Computed properties of TaVN2 (P-3m1)

This crystal was modelled from TaMoN2 (P-3m1; itself made from MoN by substitution) by replacing Mo by V.

Method
The geometry is from PBE (VASP, 520 eV cutoff) under symmetry constraints. Values from the machine-learned potential MACE-MPA-0 follow a separate relaxation.

Computing times, on virtual CPUs of a shared server
Method | k-points | One run
PBE (VASP) | 15×15×7 | 53 s on 1 CPU
LAK (VASP) | 15×15×7 | 3.3 min on 1 CPU
MACE-MPA-0 | n/a | under 1 s on 1 CPU
One run is the wall time to compute the 4-atom cell from scratch, at fixed geometry with those k-points, plus any analysis of its bands, orbitals and charges, which differs between methods.

The density of states is a broadened average over interpolated bands, and can be 20% or more from the value at the Fermi level itself. The Fermi velocity is from interpolated bands, which at times puts it 10 to 20% too low.

Structure
The crystal is trigonal (P-3m1). Its primitive cell in JSON:
{"lattice_angstrom": [[1.429, -2.4751, 0.0], [1.429, 2.4751, 0.0], [0.0, 0.0, 5.593]], "species": ["N", "N", "V", "Ta"], "fractional": [[0.3333, 0.6667, 0.2339], [0.6667, 0.3333, 0.7661], [0.0, 0.0, 0.0], [0.0, 0.0, 0.5]]}

Properties
Property | PBE | MACE-MPA-0
Formation energy (eV/atom) | −0.964 | −0.917
Volume per atom (Å³) | 9.89 | 9.96
Bulk modulus (GPa) | n/a | 273
Density of states at E_F (states/eV per atom) | 0.44 | n/a
Highest phonon at Γ (cm⁻¹) | 555 | 431
Mean Fermi velocity (10⁵ m/s) | 2.8 | n/a

It has no band gap in PBE, and the states at the Fermi level are mainly V d and Ta d.

Stability
At 0 K, PBE finds no imaginary vibration at the zone centre, though MACE-MPA-0 finds it unstable, with imaginary vibration in a supercell of 32 atoms (down to 88i cm⁻¹).